Computed properties of Nb4MoGe3 (I4/mcm)

The starting structure is a calculated one from the Alexandria database (agm006094841).

The geometry is from r2SCAN (our DFT code, 500 eV cutoff) under symmetry constraints. Single-point runs followed with the hybrid HSE06 (our DFT code). Values from PBEsol (our DFT code) and the machine-learned potential SevenNet-0 follow a separate relaxation.

Computing times, on virtual CPUs of a shared AMD EPYC server
Method | k-points | One run
r2SCAN (our DFT code) | 7×7×7 | 1.8 min on 1 CPU
r2SCAN (VASP) | 7×7×7 | not given
PBEsol (our DFT code) | 7×7×7 | 76 s on 2 CPUs
v2-sregTM (VASP) | 7×7×7 | not given
r2SCAN (our DFT code, second run) | 7×7×7 | 74 s on 1 CPU
HSE06 (our DFT code) | 7×7×7 | 60 s on 16 CPUs
HISS (our DFT code) | 7×7×7 | 72 s on 16 CPUs
SevenNet-0 | n/a | under 1 s on 1 CPU
One run is the wall time to compute the 16-atom cell from scratch, at fixed geometry with those k-points, plus any analysis of its bands, orbitals and charges, which differs between methods.

HSE06 tends to make a metal's bands too wide and its moments too large, so a GGA is often nearer to measurement. The density of states is a broadened average over interpolated bands, and can be 20% or more from the value at the Fermi level itself.

The crystal is tetragonal, I4/mcm (No. 140), with a = 10.117 Å, c = 5.096 Å. Its sites are Ge 4a (0, 0, 1/4), 8h (0.3368, 0.1632, 0); Nb 16k (0.0775, 0.2239, 0); Mo 4b (0, 1/2, 1/4).

Property | r2SCAN | HSE06 | PBEsol | SevenNet-0
Formation energy (eV/atom) | −0.488 | n/a | −0.509 | −0.490
Volume per atom (Å³) | 16.30 | n/a | 15.98 | 16.67
Bulk modulus (GPa) | n/a | n/a | 205 | 176
Density of states within 0.4 eV of E_F (states/eV per atom) | 0.56 | 0.47 | 0.58 | n/a
Shear modulus (GPa) | n/a | n/a | 109 | 43
Debye temperature from elasticity (K) | n/a | n/a | 459 | 297
Highest phonon at Γ (cm⁻¹) | n/a | n/a | 309 | 266

It has no band gap in r2SCAN, and the states at the Fermi level are mainly Nb d. It has none in HSE06 or HISS either.

At 0 K, PBEsol finds no imaginary vibration at the zone centre.